Relaxed structures: YSb

In YSb, every Sb atom was replaced by P, As or Bi. Each began in the structure of YSb, and the atoms and the lattice relaxed within its symmetry.

YSb (Pm-3m), unstable to distortion according to a learned potential, relaxed in rMS-RPBEl (VASP):
{"group": "Pm-3m", "cell": {"a": 3.8}, "sites": [["Sb", "1b", 0.5, 0.5, 0.5], ["Y", "1a", 0, 0, 0]]}

YSb (Pm-3m), unstable to distortion according to a learned potential, relaxed in MS2 (GPAW):
{"group": "Pm-3m", "cell": {"a": 3.765}, "sites": [["Sb", "1b", 0.5, 0.5, 0.5], ["Y", "1a", 0, 0, 0]]}

YP (Pm-3m), unstable to distortion according to a learned potential, relaxed in r2SCAN (VASP):
{"group": "Pm-3m", "cell": {"a": 3.475}, "sites": [["P", "1b", 0.5, 0.5, 0.5], ["Y", "1a", 0, 0, 0]]}

YP (Pm-3m), unstable to distortion according to a learned potential, relaxed in PBEsol (Quantum ESPRESSO):
{"group": "Pm-3m", "cell": {"a": 3.429}, "sites": [["P", "1b", 0.5, 0.5, 0.5], ["Y", "1a", 0, 0, 0]]}

YP (Pm-3m), unstable to distortion according to a learned potential, relaxed in rMS-RPBEl (VASP):
{"group": "Pm-3m", "cell": {"a": 3.487}, "sites": [["P", "1b", 0.5, 0.5, 0.5], ["Y", "1a", 0, 0, 0]]}

YP (Pm-3m), unstable to distortion according to a learned potential, relaxed in MS2 (GPAW):
{"group": "Pm-3m", "cell": {"a": 3.466}, "sites": [["P", "1b", 0.5, 0.5, 0.5], ["Y", "1a", 0, 0, 0]]}

YAs (Pm-3m), unstable to distortion according to a learned potential, relaxed in r2SCAN (VASP):
{"group": "Pm-3m", "cell": {"a": 3.573}, "sites": [["As", "1b", 0.5, 0.5, 0.5], ["Y", "1a", 0, 0, 0]]}

YAs (Pm-3m), unstable to distortion according to a learned potential, relaxed in PBEsol (Quantum ESPRESSO):
{"group": "Pm-3m", "cell": {"a": 3.529}, "sites": [["As", "1b", 0.5, 0.5, 0.5], ["Y", "1a", 0, 0, 0]]}

YAs (Pm-3m), unstable to distortion according to a learned potential, relaxed in rMS-RPBEl (VASP):
{"group": "Pm-3m", "cell": {"a": 3.583}, "sites": [["As", "1b", 0.5, 0.5, 0.5], ["Y", "1a", 0, 0, 0]]}

YAs (Pm-3m), unstable to distortion according to a learned potential, relaxed in MS2 (GPAW):
{"group": "Pm-3m", "cell": {"a": 3.556}, "sites": [["As", "1b", 0.5, 0.5, 0.5], ["Y", "1a", 0, 0, 0]]}

YBi (Pm-3m), unstable to distortion according to a learned potential, relaxed in PBEsol (Quantum ESPRESSO):
{"group": "Pm-3m", "cell": {"a": 3.833}, "sites": [["Bi", "1b", 0.5, 0.5, 0.5], ["Y", "1a", 0, 0, 0]]}

YBi (Pm-3m), unstable to distortion according to a learned potential, relaxed in rMS-RPBEl (VASP):
{"group": "Pm-3m", "cell": {"a": 3.888}, "sites": [["Bi", "1b", 0.5, 0.5, 0.5], ["Y", "1a", 0, 0, 0]]}

YBi (Pm-3m), unstable to distortion according to a learned potential, relaxed in MS2 (GPAW):
{"group": "Pm-3m", "cell": {"a": 3.849}, "sites": [["Bi", "1b", 0.5, 0.5, 0.5], ["Y", "1a", 0, 0, 0]]}

YAs (Pm-3m), held on the lattice of YSb, relaxed in r2SCAN (VASP):
{"group": "Pm-3m", "cell": {"a": 3.803}, "sites": [["As", "1b", 0.5, 0.5, 0.5], ["Y", "1a", 0, 0, 0]]}

YAs (Pm-3m), held on the lattice of YSb, relaxed in PBEsol (Quantum ESPRESSO):
{"group": "Pm-3m", "cell": {"a": 3.748}, "sites": [["As", "1b", 0.5, 0.5, 0.5], ["Y", "1a", 0, 0, 0]]}

YAs (Pm-3m), held on the lattice of YSb, relaxed in rMS-RPBEl (VASP):
{"group": "Pm-3m", "cell": {"a": 3.8}, "sites": [["As", "1b", 0.5, 0.5, 0.5], ["Y", "1a", 0, 0, 0]]}

YAs (Pm-3m), held on the lattice of YSb, relaxed in MS2 (GPAW):
{"group": "Pm-3m", "cell": {"a": 3.765}, "sites": [["As", "1b", 0.5, 0.5, 0.5], ["Y", "1a", 0, 0, 0]]}
